Crystal record: KGd3F10 (Fm-3m)

The starting structure is that of KDy3F10 (Fm-3m), with Dy replaced by Gd.

VASP relaxed the atoms and the lattice in PBE+U, with PBE PAW potentials (F, K_sv, Gd), a 520 eV cutoff, Gaussian smearing of 0.05 eV, U = 6 eV on Gd f and 3×3×3 k-points along the computed cell's own vectors. The spins are collinear and spin–orbit coupling is left out, so no moment has an orbital part. An atom's moment is the part within a sphere round it, so the atoms' moments needn't add up to the cell's. In a test, a search of spin orders like the one below ended with antiparallel spins for three in four known antiferromagnets, and with parallel ones for seven in eight ferromagnets.

Computing times, on virtual CPUs of a shared Intel Xeon server
Method | k-points | Work | Runs | Total CPU time
PBE+U (VASP) | 3×3×3 | 1 cell of 28 atoms, relaxed | 4 | 4.3 h
A total includes any relaxation, mostly from another method's geometry, and further runs for band edges, spin states, other properties or references, whose cells and meshes can differ.

The PBE+U formation energy is against the pure elements, each relaxed by the same method. It includes the fitted corrections of Wang et al. (2021) that the Materials Project uses: −0.462 eV for each F. In a test on known compounds, such values lay typically 0.05 eV per atom from measured enthalpies, and over 0.18 in one case of ten. It doesn't show whether the crystal is stable against other compounds.

Property | Method and value
Net spin moment of the 28-atom cell | PBE+U gives 42.00 μB
Formation energy | PBE+U gives −4.243 eV/atom
Volume | PBE+U gives 15.04 Å³ per atom

In PBE+U the state given has parallel spins, and a gap at the computed k-points. Its spins started with sizes of 7 μB on Gd. The crystal was first relaxed from a start with parallel spins, and two other patterns of signs were then tried at that geometry. The first state is the one given. The nearest other had antiparallel spins that cancel, and lay within 1 meV per atom of Gd of it, above or below. So small a difference leaves the true order open. The relaxation kept the symmetry of the atoms and their starting spins. Any distortions of under 0.02 Å were then averaged out.

The crystal is cubic (Fm-3m). Its 28-atom cell in POSCAR format:
KGd3F10
1.0
0 5.9485 5.9485
5.9485 0 5.9485
5.9485 5.9485 0
F K Gd
20 2 6
Direct
0.8304 0.5 0.5
0.1696 0.5 0.5
0.5 0.8304 0.1696
0.5 0.1696 0.8304
0.5 0.8304 0.5
0.1696 0.5 0.8304
0.5 0.1696 0.5
0.8304 0.5 0.1696
0.5 0.5 0.8304
0.5 0.5 0.1696
0.1696 0.8304 0.5
0.8304 0.1696 0.5
0.112 0.112 0.112
0.888 0.888 0.888
0.112 0.112 0.6641
0.112 0.6641 0.112
0.888 0.888 0.3359
0.888 0.3359 0.888
0.6641 0.112 0.112
0.3359 0.888 0.888
0.25 0.25 0.25
0.75 0.75 0.75
0.7597 0.2403 0.2403
0.2403 0.7597 0.7597
0.2403 0.7597 0.2403
0.7597 0.2403 0.7597
0.2403 0.2403 0.7597
0.7597 0.7597 0.2403

Spin moments in μB, in the same order of atoms:
PBE+U: −0.01 −0.01 −0.01 −0.01 −0.01 −0.01 −0.01 −0.01 −0.01 −0.01 −0.01 −0.01 −0.01 −0.01 −0.01 −0.01 −0.01 −0.01 −0.01 −0.01 0.00 0.00 6.84 6.84 6.84 6.84 6.84 6.84